Relaxed structures: NbSi4C5

In NbSi4C5, one C atom in 25 (site 2 of 3) was replaced by B, N or Ge. All runs used one cell of 50 atoms, in which the atoms and the lattice relaxed.

NbSi4C5 (I-4m2), relaxed in r2SCAN:
{"group": "I-4m2", "cell": {"a": 3.124, "c": 22.808}, "sites": [["C", "2a", 0, 0, 0], ["C", "4e", 0, 0, 0.1897], ["C", "4e", 0, 0, 0.4054], ["Nb", "2d", 0, 0.5, 0.75], ["Si", "4f", 0, 0.5, 0.1426], ["Si", "4f", 0, 0.5, 0.5472]]}

B substituting for C (site 2 of 3) in NbSi4C5 (I-4m2), 1 in 25, relaxed in r2SCAN:
{"group": "I-4", "cell": {"a": 7.017, "c": 22.823}, "sites": [["B", "2a", 0, 0, 0], ["C", "4e", 0, 0, 0.1895], ["C", "4e", 0, 0, 0.4049], ["C", "8g", 0.0955, 0.701, 0.5001], ["C", "8g", 0.101, 0.6971, 0.9041], ["C", "8g", 0.1013, 0.701, 0.6906], ["C", "8g", 0.1015, 0.697, 0.0958], ["C", "8g", 0.1018, 0.7001, 0.3093], ["Nb", "2c", 0, 0.5, 0.25], ["Nb", "8g", 0.0988, 0.1989, 0.7503], ["Si", "4f", 0, 0.5, 0.0471], ["Si", "4f", 0, 0.5, 0.6431], ["Si", "8g", 0.0985, 0.1999, 0.3572], ["Si", "8g", 0.0996, 0.2, 0.142], ["Si", "8g", 0.1015, 0.2034, 0.9523], ["Si", "8g", 0.1017, 0.1993, 0.5471]]}

B substituting for C (site 2 of 3) in NbSi4C5 (I-4m2), 1 in 25, relaxed in PBEsol:
{"group": "I-4", "cell": {"a": 7.004, "c": 22.777}, "sites": [["B", "2a", 0, 0, 0], ["C", "4e", 0, 0, 0.1899], ["C", "4e", 0, 0, 0.4047], ["C", "8g", 0.0954, 0.701, 0.5001], ["C", "8g", 0.1009, 0.697, 0.904], ["C", "8g", 0.1014, 0.7011, 0.6911], ["C", "8g", 0.1016, 0.6969, 0.0959], ["C", "8g", 0.1019, 0.7, 0.3088], ["Nb", "2c", 0, 0.5, 0.25], ["Nb", "8g", 0.0987, 0.1988, 0.7503], ["Si", "4f", 0, 0.5, 0.0471], ["Si", "4f", 0, 0.5, 0.6435], ["Si", "8g", 0.0984, 0.1999, 0.3568], ["Si", "8g", 0.0995, 0.2, 0.1423], ["Si", "8g", 0.1017, 0.2039, 0.9522], ["Si", "8g", 0.1019, 0.1992, 0.5471]]}

N substituting for C (site 2 of 3) in NbSi4C5 (I-4m2), 1 in 25, relaxed in r2SCAN:
{"group": "I-4", "cell": {"a": 6.966, "c": 22.813}, "sites": [["C", "4e", 0, 0, 0.1895], ["C", "4e", 0, 0, 0.4059], ["C", "8g", 0.0985, 0.7017, 0.0938], ["C", "8g", 0.0985, 0.6999, 0.6884], ["C", "8g", 0.0991, 0.7002, 0.3113], ["C", "8g", 0.0999, 0.7022, 0.9064], ["C", "8g", 0.1024, 0.6994, 0.4999], ["N", "2a", 0, 0, 0], ["Nb", "2c", 0, 0.5, 0.25], ["Nb", "8g", 0.101, 0.2022, 0.7502], ["Si", "4f", 0, 0.5, 0.0472], ["Si", "4f", 0, 0.5, 0.6422], ["Si", "8g", 0.0992, 0.2002, 0.5473], ["Si", "8g", 0.1003, 0.2, 0.1431], ["Si", "8g", 0.1005, 0.1996, 0.3576], ["Si", "8g", 0.1013, 0.202, 0.9522]]}

N substituting for C (site 2 of 3) in NbSi4C5 (I-4m2), 1 in 25, relaxed in PBEsol:
{"group": "I-4", "cell": {"a": 6.959, "c": 22.746}, "sites": [["C", "4e", 0, 0, 0.1901], ["C", "4e", 0, 0, 0.4055], ["C", "8g", 0.0985, 0.7017, 0.0941], ["C", "8g", 0.0989, 0.7, 0.3107], ["C", "8g", 0.099, 0.6996, 0.6892], ["C", "8g", 0.0999, 0.7021, 0.906], ["C", "8g", 0.1024, 0.6994, 0.4998], ["N", "2a", 0, 0, 0], ["Nb", "2c", 0, 0.5, 0.25], ["Nb", "8g", 0.1009, 0.2013, 0.75], ["Si", "4f", 0, 0.5, 0.0474], ["Si", "4f", 0, 0.5, 0.6427], ["Si", "8g", 0.099, 0.2002, 0.5475], ["Si", "8g", 0.1003, 0.1999, 0.1435], ["Si", "8g", 0.1007, 0.1997, 0.3572], ["Si", "8g", 0.1011, 0.2019, 0.9521]]}

Ge substituting for C (site 2 of 3) in NbSi4C5 (I-4m2), 1 in 25, relaxed in r2SCAN:
{"group": "I-4", "cell": {"a": 7.068, "c": 22.965}, "sites": [["C", "4e", 0, 0, 0.1888], ["C", "4e", 0, 0, 0.4045], ["C", "8g", 0.0888, 0.7025, 0.5001], ["C", "8g", 0.1024, 0.6928, 0.9022], ["C", "8g", 0.1037, 0.6921, 0.0974], ["C", "8g", 0.1043, 0.7028, 0.6915], ["C", "8g", 0.1047, 0.699, 0.3087], ["Ge", "2a", 0, 0, 0], ["Nb", "2c", 0, 0.5, 0.25], ["Nb", "8g", 0.0967, 0.1964, 0.7501], ["Si", "4f", 0, 0.5, 0.0473], ["Si", "4f", 0, 0.5, 0.6468], ["Si", "8g", 0.0945, 0.1988, 0.355], ["Si", "8g", 0.0985, 0.1995, 0.1432], ["Si", "8g", 0.1043, 0.1969, 0.5476], ["Si", "8g", 0.1141, 0.2296, 0.9455]]}

Ge substituting for C (site 2 of 3) in NbSi4C5 (I-4m2), 1 in 25, relaxed in PBEsol:
{"group": "I-4", "cell": {"a": 7.054, "c": 22.916}, "sites": [["C", "4e", 0, 0, 0.1892], ["C", "4e", 0, 0, 0.4043], ["C", "8g", 0.0885, 0.7025, 0.5001], ["C", "8g", 0.1027, 0.6927, 0.902], ["C", "8g", 0.1035, 0.6918, 0.0976], ["C", "8g", 0.1041, 0.7031, 0.6919], ["C", "8g", 0.1051, 0.6992, 0.3082], ["Ge", "2a", 0, 0, 0], ["Nb", "2c", 0, 0.5, 0.25], ["Nb", "8g", 0.097, 0.1968, 0.7503], ["Si", "4f", 0, 0.5, 0.0474], ["Si", "4f", 0, 0.5, 0.6472], ["Si", "8g", 0.0941, 0.1987, 0.3547], ["Si", "8g", 0.0985, 0.1997, 0.1434], ["Si", "8g", 0.1047, 0.1968, 0.5477], ["Si", "8g", 0.1148, 0.2308, 0.9452]]}
